Relaxed structures: AgNCO

The amount of Zn in AgNCO was varied, by putting it in place of one Ag atom in cells of 48, 32 and 16 atoms. In each cell the atoms and the lattice relaxed.

AgNCO (Cmcm), relaxed in r2SCAN+D3(BJ)+SOC (our DFT code):
{"group": "Cmcm", "cell": {"a": 3.688, "b": 10.933, "c": 5.823}, "sites": [["Ag", "4a", 0, 0, 0], ["C", "4c", 0, 0.1447, 0.75], ["N", "4c", 0, 0.2523, 0.75], ["O", "4c", 0, 0.3648, 0.75]]}

AgNCO (Cmcm), relaxed in vdW-DF (SIESTA) (doubtful: it relaxed to a cell whose proportions differ from the given one's by over 8%):
{"group": "Cmcm", "cell": {"a": 4.049, "b": 10.987, "c": 6.194}, "sites": [["Ag", "4a", 0, 0, 0], ["C", "4c", 0, 0.1431, 0.75], ["N", "4c", 0, 0.2537, 0.75], ["O", "4c", 0, 0.3696, 0.75]]}

Zn substituting for Ag in AgNCO (Cmcm), 8.33% Zn, relaxed in r2SCAN+D3(BJ) (our DFT code):
{"group": "C2/m", "cell": {"a": 15.892, "b": 10.574, "c": 10.801, "beta": 130.71}, "sites": [["Ag", "2d", 0, 0.5, 0.5], ["Ag", "4g", 0, 0.3317, 0], ["Ag", "4h", 0, 0.1439, 0.5], ["Ag", "4i", 0.2345, 0.5, 0.7412], ["Ag", "8j", 0.2499, 0.3214, 0.2455], ["C", "4i", 0.1086, 0.5, 0.7604], ["C", "4i", 0.1222, 0, 0.2408], ["C", "8j", 0.1211, 0.159, 0.766], ["C", "8j", 0.1218, 0.325, 0.2621], ["N", "4i", 0.1156, 0.5, 0.8756], ["N", "4i", 0.1279, 0, 0.3562], ["N", "8j", 0.1159, 0.1509, 0.8697], ["N", "8j", 0.1213, 0.3249, 0.3706], ["O", "4i", 0.1235, 0.5, 0.997], ["O", "4i", 0.1367, 0, 0.4768], ["O", "8j", 0.1135, 0.1434, 0.9818], ["O", "8j", 0.1212, 0.3249, 0.4844], ["Zn", "2a", 0, 0, 0]]}

Zn substituting for Ag in AgNCO (Cmcm), 8.33% Zn, relaxed in rVV10 (our DFT code):
{"group": "C2/m", "cell": {"a": 16.238, "b": 10.655, "c": 10.933, "beta": 130.57}, "sites": [["Ag", "2d", 0, 0.5, 0.5], ["Ag", "4g", 0, 0.3298, 0], ["Ag", "4h", 0, 0.1458, 0.5], ["Ag", "4i", 0.2349, 0.5, 0.7429], ["Ag", "8j", 0.249, 0.3232, 0.246], ["C", "4i", 0.1091, 0.5, 0.7593], ["C", "4i", 0.1234, 0, 0.2386], ["C", "8j", 0.122, 0.3247, 0.2608], ["C", "8j", 0.123, 0.1593, 0.764], ["N", "4i", 0.1144, 0.5, 0.8725], ["N", "4i", 0.128, 0, 0.3526], ["N", "8j", 0.118, 0.1522, 0.8676], ["N", "8j", 0.1211, 0.325, 0.3686], ["O", "4i", 0.1211, 0.5, 0.993], ["O", "4i", 0.1356, 0, 0.4722], ["O", "8j", 0.1152, 0.1454, 0.9793], ["O", "8j", 0.1209, 0.3251, 0.4823], ["Zn", "2a", 0, 0, 0]]}

Zn substituting for Ag in AgNCO (Cmcm), 8.33% Zn, relaxed in r2SCAN+D3(BJ)+SOC (our DFT code):
{"group": "C2/m", "cell": {"a": 15.878, "b": 10.563, "c": 10.806, "beta": 130.67}, "sites": [["Ag", "2d", 0, 0.5, 0.5], ["Ag", "4g", 0, 0.3325, 0], ["Ag", "4h", 0, 0.1442, 0.5], ["Ag", "4i", 0.2345, 0.5, 0.741], ["Ag", "8j", 0.2499, 0.1789, 0.7546], ["C", "4i", 0.1084, 0.5, 0.7598], ["C", "4i", 0.1219, 0, 0.2405], ["C", "8j", 0.1205, 0.1592, 0.7654], ["C", "8j", 0.1217, 0.3253, 0.2615], ["N", "4i", 0.116, 0.5, 0.8754], ["N", "4i", 0.1278, 0, 0.3559], ["N", "8j", 0.1155, 0.1509, 0.8693], ["N", "8j", 0.1214, 0.3252, 0.3701], ["O", "4i", 0.1245, 0.5, 0.9972], ["O", "4i", 0.137, 0, 0.4768], ["O", "8j", 0.1135, 0.1434, 0.9817], ["O", "8j", 0.1217, 0.3251, 0.4841], ["Zn", "2a", 0, 0, 0]]}

Zn substituting for Ag in AgNCO (Cmcm), 8.33% Zn, relaxed in vdW-DF (SIESTA):
{"group": "C2/m", "cell": {"a": 16.573, "b": 11.509, "c": 10.903, "beta": 129.26}, "sites": [["Ag", "2d", 0, 0.5, 0.5], ["Ag", "4g", 0, 0.3287, 0], ["Ag", "4h", 0, 0.149, 0.5], ["Ag", "4i", 0.2368, 0.5, 0.7402], ["Ag", "8j", 0.249, 0.3286, 0.2447], ["C", "4i", 0.1121, 0.5, 0.7586], ["C", "4i", 0.1211, 0, 0.2381], ["C", "8j", 0.1222, 0.1567, 0.7633], ["C", "8j", 0.1224, 0.3256, 0.2597], ["N", "4i", 0.1158, 0.5, 0.8734], ["N", "4i", 0.1241, 0, 0.3537], ["N", "8j", 0.1159, 0.1489, 0.8685], ["N", "8j", 0.1218, 0.3255, 0.3708], ["O", "4i", 0.1206, 0.5, 0.9949], ["O", "4i", 0.1308, 0, 0.4755], ["O", "8j", 0.1119, 0.1422, 0.9817], ["O", "8j", 0.1215, 0.3252, 0.4872], ["Zn", "2a", 0, 0, 0]]}

Zn substituting for Ag in AgNCO (Cmcm), 12.5% Zn, relaxed in r2SCAN+D3(BJ) (our DFT code):
32
Lattice="5.1669 -5.4846 -0.2053 1.5748 5.5749 6.3222 -1.6121 -5.1737 5.958" pbc="T T T"
Zn 0 0 0
C 5.229 -4.211 1.307
N 1.605 -2.634 1.299
O 1.554 -1.399 1.278
Ag 1.777 -5.329 2.876
Ag 3.371 0.045 3.058
Ag 0.268 -0.022 3.261
O 3.558 -3.678 4.295
C 1.899 -6.849 4.388
N 3.415 -2.482 4.519
O 1.862 1.939 4.53
O -0.141 -3.89 4.644
C 3.276 -1.325 4.709
N 1.686 3.13 4.709
N -0.061 -2.661 4.767
C 0.023 -1.488 4.828
Ag 2.002 -5.277 5.862
Ag -0.019 0.201 6.14
Ag 3.127 0.194 6.213
C 5.106 -3.596 7.247
N 5.19 -2.423 7.307
N 3.443 -8.213 7.366
C 1.854 -3.759 7.366
O 5.27 -1.193 7.431
O 3.268 -7.023 7.545
N 1.714 -2.602 7.555
C 3.23 1.765 7.687
O 1.572 -1.405 7.78
Ag 4.861 -5.061 8.814
O 3.575 -3.684 10.797
N 3.524 -2.449 10.776
C -0.099 -0.873 10.768

Zn substituting for Ag in AgNCO (Cmcm), 12.5% Zn, relaxed in rVV10 (our DFT code):
32
Lattice="5.0753 -5.4349 -0.2005 1.7095 5.6674 6.4503 -1.7724 -5.3167 6.1346" pbc="T T T"
Zn 0 0 0
N 1.573 -2.692 1.348
C 5.098 -4.189 1.353
O 1.56 -1.44 1.361
Ag 1.651 -5.376 2.967
Ag 3.392 0.116 3.125
Ag 0.065 -0.07 3.318
O 3.331 -3.687 4.472
C 1.72 -6.87 4.553
N 3.308 -2.456 4.633
O 1.73 2.012 4.597
O -0.247 -3.94 4.808
C 3.276 -1.273 4.764
N 1.707 3.228 4.788
N -0.147 -2.695 4.914
C -0.049 -1.511 4.942
Ag 1.834 -5.342 6.097
Ag -0.031 0.175 6.292
Ag 3.178 0.257 6.288
C 5.061 -3.574 7.443
N 5.16 -2.39 7.47
N 3.305 -8.312 7.597
C 1.736 -3.811 7.621
O 5.259 -1.144 7.576
O 3.282 -7.097 7.787
N 1.705 -2.628 7.752
C 3.293 1.786 7.832
O 1.682 -1.397 7.913
Ag 4.948 -5.015 9.066
O 3.453 -3.645 11.023
N 3.439 -2.392 11.036
C -0.086 -0.895 11.032

Zn substituting for Ag in AgNCO (Cmcm), 12.5% Zn, relaxed in r2SCAN+D3(BJ)+SOC (our DFT code):
32
Lattice="5.1649 -5.4898 -0.2081 1.5719 5.5815 6.3165 -1.6126 -5.1764 5.9503" pbc="T T T"
Zn 0 0 0
C 5.227 -4.219 1.307
N 1.604 -2.639 1.296
O 1.553 -1.404 1.277
Ag 1.776 -5.333 2.871
Ag 3.368 0.046 3.054
Ag 0.268 -0.026 3.261
O 3.554 -3.674 4.285
C 1.899 -6.852 4.382
N 3.41 -2.479 4.512
O 1.864 1.952 4.517
O -0.142 -3.891 4.64
C 3.27 -1.323 4.704
N 1.686 3.141 4.698
N -0.063 -2.661 4.766
C 0.02 -1.489 4.829
Ag 2.004 -5.281 5.855
Ag -0.02 0.203 6.133
Ag 3.12 0.197 6.204
C 5.104 -3.596 7.23
N 5.187 -2.423 7.293
N 3.439 -8.226 7.361
C 1.854 -3.762 7.355
O 5.266 -1.194 7.419
O 3.26 -7.037 7.542
N 1.714 -2.605 7.546
C 3.226 1.767 7.676
O 1.57 -1.41 7.774
Ag 4.856 -5.059 8.798
O 3.572 -3.681 10.782
N 3.52 -2.445 10.763
C -0.103 -0.865 10.752

Zn substituting for Ag in AgNCO (Cmcm), 25% Zn, relaxed in r2SCAN+D3(BJ) (our DFT code):
16
Lattice="-1.6936 5.0744 0.3017 3.6313 -0.2414 -6.089 -3.6587 -0.4295 -6.108" pbc="T T T"
C 0.114 0.714 -10.756
N -0.136 1.879 -10.843
Ag 0.387 -0.465 -8.948
O -2.122 0.743 -7.524
O 2.167 1.066 -7.327
N -1.964 1.952 -7.317
C -1.768 3.095 -7.131
Ag -0.014 -0.335 -6.099
C 0.047 1.308 -4.764
N 0.243 2.451 -4.578
O -3.887 3.338 -4.568
O 0.401 3.661 -4.371
Ag -2.108 4.868 -2.947
N -1.585 2.524 -1.052
C -1.835 3.69 -1.139
Zn 0 0 0

Zn substituting for Ag in AgNCO (Cmcm), 25% Zn, relaxed in rVV10 (our DFT code):
16
Lattice="-1.7296 5.1713 0.2631 3.5817 -0.2355 -6.1996 -3.6999 -0.3691 -6.2752" pbc="T T T"
N -0.243 1.953 -11.102
C 0 0.775 -11.012
Ag 0.274 -0.388 -9.169
O -2.115 0.853 -7.753
O 2.097 1.148 -7.504
N -1.983 2.08 -7.537
C -1.814 3.239 -7.353
Ag -0.059 -0.302 -6.237
C -0.034 1.328 -4.859
N 0.135 2.486 -4.674
O -3.944 3.419 -4.708
O 0.267 3.714 -4.459
Ag -2.121 4.954 -3.043
C -1.848 3.792 -1.2
N -1.605 2.614 -1.11
Zn 0 0 0

Zn substituting for Ag in AgNCO (Cmcm), 25% Zn, relaxed in r2SCAN+D3(BJ)+SOC (our DFT code):
16
Lattice="-1.6926 5.0738 0.302 3.6324 -0.2408 -6.0851 -3.6611 -0.4315 -6.1047" pbc="T T T"
N -0.137 1.878 -10.836
C 0.113 0.712 -10.748
Ag 0.388 -0.466 -8.942
O -2.125 0.742 -7.519
O 2.168 1.066 -7.322
N -1.965 1.951 -7.312
C -1.768 3.094 -7.126
Ag -0.014 -0.336 -6.095
C 0.047 1.307 -4.762
N 0.244 2.45 -4.576
O -3.89 3.336 -4.565
O 0.403 3.66 -4.369
Ag -2.109 4.868 -2.946
N -1.584 2.524 -1.052
C -1.834 3.69 -1.14
Zn 0 0 0

Zn substituting for Ag in AgNCO (Cmcm), 25% Zn, relaxed in vdW-DF (SIESTA):
16
Lattice="-1.8083 5.1926 0.3264 3.837 -0.2656 -6.5033 -3.7685 -0.4017 -6.4683" pbc="T T T"
C 0.21 0.709 -11.468
Ag 0.447 -0.434 -9.564
O -2.143 0.805 -7.977
O 2.268 1.094 -7.811
N -1.993 2.062 -7.784
N 2.158 2.349 -7.565
C -1.791 3.249 -7.625
Ag 0.034 -0.334 -6.486
N -3.897 2.177 -5.08
C 0.052 1.276 -5.021
N 0.253 2.463 -4.861
O -4.008 3.431 -4.834
O 0.403 3.721 -4.668
Ag -2.187 4.959 -3.081
C -1.95 3.816 -1.177
Zn 0 0 0
